Relaxed structures: Mg3HfZr12

One point defect at a time was put into Mg3HfZr12: Hf-on-Mg antisite (site 2 of 2); Zr vacancy (site 4 of 5); Hf interstitial. The perfect cell has 32 atoms. Its lattice was held, and the atoms relaxed.

A neutral Hf-on-Mg antisite (site 2 of 2) in Mg3HfZr12 (P4/mmm), 32-atom cell, relaxed in r2SCAN:
{"group": "I4mm", "cell": {"a": 6.364, "c": 35.848}, "sites": [["Hf", "2a", 0, 0, 0.2487], ["Hf", "2a", 0, 0, 0.75], ["Hf", "2a", 0, 0, 0.8761], ["Mg", "2a", 0, 0, 0.0008], ["Mg", "2a", 0, 0, 0.124], ["Mg", "2a", 0, 0, 0.376], ["Mg", "2a", 0, 0, 0.4998], ["Mg", "2a", 0, 0, 0.6246], ["Zr", "4b", 0, 0.5, 0.001], ["Zr", "4b", 0, 0.5, 0.1232], ["Zr", "4b", 0, 0.5, 0.25], ["Zr", "4b", 0, 0.5, 0.3762], ["Zr", "8c", 0.2458, 0.2458, 0.9376], ["Zr", "8c", 0.2464, 0.2464, 0.5625], ["Zr", "8c", 0.248, 0.248, 0.8121], ["Zr", "8c", 0.2492, 0.2492, 0.1877]]}

A neutral Hf-on-Mg antisite (site 2 of 2) in Mg3HfZr12 (P4/mmm), 32-atom cell, relaxed in PBEsol:
{"group": "I4mm", "cell": {"a": 6.283, "c": 35.3}, "sites": [["Hf", "2a", 0, 0, 0.2491], ["Hf", "2a", 0, 0, 0.7505], ["Hf", "2a", 0, 0, 0.8755], ["Mg", "2a", 0, 0, 0.0007], ["Mg", "2a", 0, 0, 0.1243], ["Mg", "2a", 0, 0, 0.3759], ["Mg", "2a", 0, 0, 0.4999], ["Mg", "2a", 0, 0, 0.6245], ["Zr", "4b", 0, 0.5, 0.0007], ["Zr", "4b", 0, 0.5, 0.1237], ["Zr", "4b", 0, 0.5, 0.2501], ["Zr", "4b", 0, 0.5, 0.3756], ["Zr", "8c", 0.2472, 0.2472, 0.9375], ["Zr", "8c", 0.2482, 0.2482, 0.5625], ["Zr", "8c", 0.2494, 0.2494, 0.3123], ["Zr", "8c", 0.2498, 0.2498, 0.1876]]}

A neutral Zr vacancy (site 4 of 5) in Mg3HfZr12 (P4/mmm), 32-atom cell, relaxed in r2SCAN:
31
Lattice="4.5004 4.5004 0 4.5004 -4.5004 0 0 4.5004 -17.9241" pbc="T T T"
Mg 4.5 0.054 -17.88
Mg 4.5 4.446 -17.88
Zr 2.345 6.751 -17.902
Zr 6.655 6.751 -17.902
Zr 2.25 4.5 -15.695
Zr 6.751 4.5 -15.695
Zr 4.5 6.751 -15.687
Mg 4.5 0.055 -13.517
Zr 2.163 2.25 -13.529
Zr 6.837 2.25 -13.529
Mg 4.5 4.445 -13.517
Zr 2.25 4.5 -11.254
Zr 6.751 4.5 -11.254
Zr 4.5 2.25 -11.153
Zr 4.5 6.751 -11.203
Hf 4.5 -0.012 -8.981
Zr 2.251 2.25 -8.968
Zr 6.75 2.25 -8.968
Hf 4.5 4.513 -8.981
Zr 4.5 -2.25 -6.717
Zr 2.25 0 -6.74
Zr 6.751 0 -6.74
Zr 4.5 2.25 -6.741
Mg 4.5 0.012 -4.443
Zr 2.231 2.25 -4.408
Zr 6.77 2.25 -4.408
Mg 4.5 4.488 -4.443
Zr 4.5 -2.25 -2.282
Zr 2.25 0 -2.154
Zr 6.751 0 -2.154
Zr 4.5 2.25 -2.226

A neutral Zr vacancy (site 4 of 5) in Mg3HfZr12 (P4/mmm), 32-atom cell, relaxed in PBEsol:
31
Lattice="4.4424 4.4424 0 4.4424 -4.4424 0 0 4.4424 -17.65" pbc="T T T"
Mg 4.442 0.071 -17.597
Mg 4.442 4.371 -17.597
Zr 2.311 6.664 -17.62
Zr 6.574 6.664 -17.62
Zr 2.221 4.442 -15.454
Zr 6.664 4.442 -15.454
Zr 4.442 6.664 -15.448
Mg 4.442 0.072 -13.313
Zr 2.137 2.221 -13.321
Zr 6.748 2.221 -13.321
Mg 4.442 4.37 -13.313
Zr 2.221 4.442 -11.078
Zr 6.664 4.442 -11.078
Zr 4.442 2.221 -10.983
Zr 4.442 6.664 -11.033
Hf 4.442 -0.02 -8.847
Zr 2.223 2.221 -8.833
Zr 6.661 2.221 -8.833
Hf 4.442 4.463 -8.847
Zr 4.442 -2.221 -6.613
Zr 2.221 0 -6.634
Zr 6.664 0 -6.634
Zr 4.442 2.221 -6.634
Mg 4.442 0.013 -4.379
Zr 2.206 2.221 -4.352
Zr 6.678 2.221 -4.352
Mg 4.442 4.429 -4.379
Zr 4.442 -2.221 -2.245
Zr 4.442 2.221 -2.186
Zr 2.221 0 -2.127
Zr 6.664 0 -2.127

A neutral Hf interstitial in Mg3HfZr12 (P4/mmm), 32-atom cell, relaxed in r2SCAN:
{"group": "I4mm", "cell": {"a": 6.364, "c": 35.848}, "sites": [["Hf", "2a", 0, 0, 0.2884], ["Hf", "4b", 0, 0.5, 0.2527], ["Mg", "4b", 0, 0.5, 0.0019], ["Mg", "4b", 0, 0.5, 0.1215], ["Mg", "4b", 0, 0.5, 0.3822], ["Zr", "2a", 0, 0, 0.1277], ["Zr", "2a", 0, 0, 0.2157], ["Zr", "2a", 0, 0, 0.3757], ["Zr", "2a", 0, 0, 0.5059], ["Zr", "2a", 0, 0, 0.6178], ["Zr", "2a", 0, 0, 0.7518], ["Zr", "2a", 0, 0, 0.8864], ["Zr", "2a", 0, 0, 0.9979], ["Zr", "8c", 0.2277, 0.2277, 0.8212], ["Zr", "8c", 0.2285, 0.2285, 0.6823], ["Zr", "8c", 0.2418, 0.2418, 0.4422], ["Zr", "8c", 0.242, 0.242, 0.0616]]}

A neutral Hf interstitial in Mg3HfZr12 (P4/mmm), 32-atom cell, relaxed in PBEsol:
{"group": "I4mm", "cell": {"a": 6.283, "c": 35.3}, "sites": [["Hf", "2a", 0, 0, 0.288], ["Hf", "4b", 0, 0.5, 0.2525], ["Mg", "4b", 0, 0.5, 0.0019], ["Mg", "4b", 0, 0.5, 0.1215], ["Mg", "4b", 0, 0.5, 0.3824], ["Zr", "2a", 0, 0, 0.1269], ["Zr", "2a", 0, 0, 0.2154], ["Zr", "2a", 0, 0, 0.3764], ["Zr", "2a", 0, 0, 0.5057], ["Zr", "2a", 0, 0, 0.6176], ["Zr", "2a", 0, 0, 0.7518], ["Zr", "2a", 0, 0, 0.8867], ["Zr", "2a", 0, 0, 0.9981], ["Zr", "8c", 0.2279, 0.2279, 0.8217], ["Zr", "8c", 0.2287, 0.2287, 0.682], ["Zr", "8c", 0.242, 0.242, 0.4423], ["Zr", "8c", 0.2423, 0.2423, 0.0615]]}
